Relaxed structures: PbPdS2

Hydrostatic pressure was applied to PbPdS2. The atoms and the lattice relaxed at each pressure.

PbPdS2 (Imma), unstable to distortion according to a learned potential, relaxed in PBEsol (GPAW):
{"group": "Imma", "cell": {"a": 6.424, "b": 11.476, "c": 4.652}, "sites": [["Pb", "4e", 0, 0.25, 0.0936], ["Pd", "4b", 0, 0, 0.5], ["S", "8g", 0.25, 0.1049, 0.75]]}

PbPdS2 (Imma), unstable to distortion according to a learned potential, relaxed in PW91 (SIESTA):
{"group": "Imma", "cell": {"a": 6.578, "b": 11.64, "c": 4.81}, "sites": [["Pb", "4e", 0, 0.25, 0.088], ["Pd", "4b", 0, 0, 0.5], ["S", "8g", 0.25, 0.1034, 0.75]]}

PbPdS2 (Imma), at 2 GPa, relaxed in r2SCAN (VASP):
{"group": "Imma", "cell": {"a": 6.485, "b": 11.66, "c": 4.531}, "sites": [["Pb", "4e", 0, 0.25, 0.0989], ["Pd", "4b", 0, 0, 0.5], ["S", "8g", 0.25, 0.1057, 0.75]]}

PbPdS2 (Imma), at 2 GPa, relaxed in PBEsol (GPAW):
{"group": "Imma", "cell": {"a": 6.44, "b": 11.559, "c": 4.408}, "sites": [["Pb", "4e", 0, 0.25, 0.1145], ["Pd", "4b", 0, 0, 0.5], ["S", "8g", 0.25, 0.1071, 0.75]]}

PbPdS2 (Imma), at 2 GPa, relaxed in PW91 (SIESTA):
{"group": "Imma", "cell": {"a": 6.591, "b": 11.74, "c": 4.509}, "sites": [["Pb", "4e", 0, 0.25, 0.1139], ["Pd", "4b", 0, 0, 0.5], ["S", "8g", 0.25, 0.1063, 0.75]]}

PbPdS2 (Imma), at 4 GPa, relaxed in r2SCAN (VASP):
{"group": "Imma", "cell": {"a": 6.492, "b": 11.726, "c": 4.335}, "sites": [["Pb", "4e", 0, 0.25, 0.1156], ["Pd", "4b", 0, 0, 0.5], ["S", "8g", 0.25, 0.1073, 0.75]]}

PbPdS2 (Imma), at 4 GPa, relaxed in PBEsol (GPAW):
{"group": "Imma", "cell": {"a": 6.46, "b": 11.651, "c": 4.198}, "sites": [["Pb", "4e", 0, 0.25, 0.1332], ["Pd", "4b", 0, 0, 0.5], ["S", "8g", 0.25, 0.1087, 0.75]]}

PbPdS2 (Imma), at 4 GPa, relaxed in PW91 (SIESTA):
{"group": "Imma", "cell": {"a": 6.605, "b": 11.816, "c": 4.292}, "sites": [["Pb", "4e", 0, 0.25, 0.1336], ["Pd", "4b", 0, 0, 0.5], ["S", "8g", 0.25, 0.1081, 0.75]]}

PbPdS2 (Imma), at 8 GPa, relaxed in r2SCAN (VASP):
{"group": "Imma", "cell": {"a": 6.505, "b": 11.832, "c": 4.041}, "sites": [["Pb", "4e", 0, 0.25, 0.1421], ["Pd", "4b", 0, 0, 0.5], ["S", "8g", 0.25, 0.1094, 0.75]]}

PbPdS2 (Imma), at 8 GPa, relaxed in PBEsol (GPAW):
{"group": "Imma", "cell": {"a": 6.492, "b": 11.794, "c": 3.891}, "sites": [["Pb", "4e", 0, 0.25, 0.1607], ["Pd", "4b", 0, 0, 0.5], ["S", "8g", 0.25, 0.1105, 0.75]]}

PbPdS2 (Imma), at 8 GPa, relaxed in PW91 (SIESTA):
{"group": "Imma", "cell": {"a": 6.624, "b": 11.925, "c": 3.989}, "sites": [["Pb", "4e", 0, 0.25, 0.1609], ["Pd", "4b", 0, 0, 0.5], ["S", "8g", 0.25, 0.11, 0.75]]}
